Relaxed structures: NbW2CN2

In NbW2CN2 at 2 GPa, every Nb atom was replaced by Ti, V or Ta. Each began in the structure of NbW2CN2, and the atoms and the lattice relaxed at 2 GPa within its symmetry.

TiW2CN2 (P3m1), at 2 GPa, relaxed in r2SCAN (VASP):
{"group": "P3m1", "cell": {"a": 3.09, "c": 17.537}, "sites": [["C", "1b", "1/3", "2/3", 0.672], ["C", "1c", "2/3", "1/3", 0.8424], ["N", "1b", "1/3", "2/3", 0.0174], ["N", "1b", "1/3", "2/3", 0.328], ["N", "1c", "2/3", "1/3", 0.1743], ["N", "1c", "2/3", "1/3", 0.5057], ["Ti", "1b", "1/3", "2/3", 0.1275], ["Ti", "1c", "2/3", "1/3", 0.287], ["W", "1b", "1/3", "2/3", 0.4405], ["W", "1b", "1/3", "2/3", 0.7855], ["W", "1c", "2/3", "1/3", 0.6159], ["W", "1c", "2/3", "1/3", 0.9537]]}

TiW2CN2 (P3m1), at 2 GPa, relaxed in PBEsol (VASP):
{"group": "P3m1", "cell": {"a": 3.06, "c": 17.566}, "sites": [["C", "1b", "1/3", "2/3", 0.6725], ["C", "1c", "2/3", "1/3", 0.8436], ["N", "1b", "1/3", "2/3", 0.0177], ["N", "1b", "1/3", "2/3", 0.3292], ["N", "1c", "2/3", "1/3", 0.1744], ["N", "1c", "2/3", "1/3", 0.5045], ["Ti", "1b", "1/3", "2/3", 0.1274], ["Ti", "1c", "2/3", "1/3", 0.2858], ["W", "1b", "1/3", "2/3", 0.4406], ["W", "1b", "1/3", "2/3", 0.7852], ["W", "1c", "2/3", "1/3", 0.6147], ["W", "1c", "2/3", "1/3", 0.9545]]}

VW2CN2 (P3m1), at 2 GPa, relaxed in r2SCAN (VASP):
{"group": "P3m1", "cell": {"a": 3.048, "c": 17.379}, "sites": [["C", "1b", "1/3", "2/3", 0.673], ["C", "1c", "2/3", "1/3", 0.8462], ["N", "1b", "1/3", "2/3", 0.0246], ["N", "1b", "1/3", "2/3", 0.3218], ["N", "1c", "2/3", "1/3", 0.1742], ["N", "1c", "2/3", "1/3", 0.5015], ["V", "1b", "1/3", "2/3", 0.1307], ["V", "1c", "2/3", "1/3", 0.2833], ["W", "1b", "1/3", "2/3", 0.4346], ["W", "1b", "1/3", "2/3", 0.7874], ["W", "1c", "2/3", "1/3", 0.6139], ["W", "1c", "2/3", "1/3", 0.9588]]}

VW2CN2 (P3m1), at 2 GPa, relaxed in PBEsol (VASP):
{"group": "P3m1", "cell": {"a": 3.017, "c": 17.428}, "sites": [["C", "1b", "1/3", "2/3", 0.6736], ["C", "1c", "2/3", "1/3", 0.8474], ["N", "1b", "1/3", "2/3", 0.0248], ["N", "1b", "1/3", "2/3", 0.3229], ["N", "1c", "2/3", "1/3", 0.1741], ["N", "1c", "2/3", "1/3", 0.5006], ["V", "1b", "1/3", "2/3", 0.1305], ["V", "1c", "2/3", "1/3", 0.2819], ["W", "1b", "1/3", "2/3", 0.4348], ["W", "1b", "1/3", "2/3", 0.787], ["W", "1c", "2/3", "1/3", 0.613], ["W", "1c", "2/3", "1/3", 0.9595]]}

TaW2CN2 (P3m1), at 2 GPa, relaxed in PBEsol (VASP):
{"group": "P3m1", "cell": {"a": 3.051, "c": 18.217}, "sites": [["C", "1b", "1/3", "2/3", 0.675], ["C", "1c", "2/3", "1/3", 0.8397], ["N", "1b", "1/3", "2/3", 0.0065], ["N", "1b", "1/3", "2/3", 0.3441], ["N", "1c", "2/3", "1/3", 0.1761], ["N", "1c", "2/3", "1/3", 0.5107], ["Ta", "1b", "1/3", "2/3", 0.1148], ["Ta", "1c", "2/3", "1/3", 0.2841], ["W", "1b", "1/3", "2/3", 0.4509], ["W", "1b", "1/3", "2/3", 0.7832], ["W", "1c", "2/3", "1/3", 0.6181], ["W", "1c", "2/3", "1/3", 0.9468]]}
